Relaxed structures: NiH

Films of NiH with (110) faces were cut to different thicknesses. Each has the bulk's composition, and bare surfaces. The in-plane lattice was held at the bulk's, and all atoms relaxed.

The (110) surface of NiH (Fm-3m), 5.3 Å film, relaxed in PBE (VASP):
8
Lattice="2.6323 0 0 0 3.7226 0 0 0 16.9484" pbc="T T F"
H 1.316 0 6.546
Ni 1.316 1.861 6.668
Ni 0 0 7.681
H 0 1.861 7.748
H 1.316 0 9.201
Ni 1.316 1.861 9.268
Ni 0 0 10.28
H 0 1.861 10.402

The (110) surface of NiH (Fm-3m), 10.5 Å film, relaxed in PBE (VASP):
16
Lattice="2.6323 0 0 0 3.7226 0 0 0 22.213" pbc="T T F"
H 1.316 0 6.562
Ni 1.316 1.861 6.64
Ni 0 0 7.723
H 0 1.861 7.747
H 1.316 0 9.154
Ni 1.316 1.861 9.165
Ni 0 0 10.427
H 0 1.861 10.423
H 1.316 0 11.79
Ni 1.316 1.861 11.786
Ni 0 0 13.048
H 0 1.861 13.059
H 1.316 0 14.466
Ni 1.316 1.861 14.49
Ni 0 0 15.573
H 0 1.861 15.651

The (110) surface of NiH (Fm-3m), 15.8 Å film, relaxed in PBE (VASP):
24
Lattice="2.6323 0 0 0 3.7226 0 0 0 27.4776" pbc="T T F"
H 1.316 0 6.563
Ni 1.316 1.861 6.64
Ni 0 0 7.725
H 0 1.861 7.752
H 1.316 0 9.148
Ni 1.316 1.861 9.162
Ni 0 0 10.433
H 0 1.861 10.431
H 1.316 0 11.77
Ni 1.316 1.861 11.77
Ni 0 0 13.077
H 0 1.861 13.076
H 1.316 0 14.402
Ni 1.316 1.861 14.4
Ni 0 0 15.707
H 0 1.861 15.708
H 1.316 0 17.046
Ni 1.316 1.861 17.045
Ni 0 0 18.316
H 0 1.861 18.33
H 1.316 0 19.726
Ni 1.316 1.861 19.753
Ni 0 0 20.838
H 0 1.861 20.914

The (110) surface of NiH (Fm-3m), 21.1 Å film, relaxed in PBE (VASP):
32
Lattice="2.6323 0 0 0 3.7226 0 0 0 32.7422" pbc="T T F"
H 1.316 0 6.569
Ni 1.316 1.861 6.647
Ni 0 0 7.73
H 0 1.861 7.761
H 1.316 0 9.155
Ni 1.316 1.861 9.168
Ni 0 0 10.436
H 0 1.861 10.438
H 1.316 0 11.775
Ni 1.316 1.861 11.774
Ni 0 0 13.08
H 0 1.861 13.082
H 1.316 0 14.398
Ni 1.316 1.861 14.398
Ni 0 0 15.715
H 0 1.861 15.716
H 1.316 0 17.026
Ni 1.316 1.861 17.028
Ni 0 0 18.344
H 0 1.861 18.344
H 1.316 0 19.661
Ni 1.316 1.861 19.662
Ni 0 0 20.968
H 0 1.861 20.967
H 1.316 0 22.304
Ni 1.316 1.861 22.306
Ni 0 0 23.575
H 0 1.861 23.587
H 1.316 0 24.982
Ni 1.316 1.861 25.012
Ni 0 0 26.096
H 0 1.861 26.174
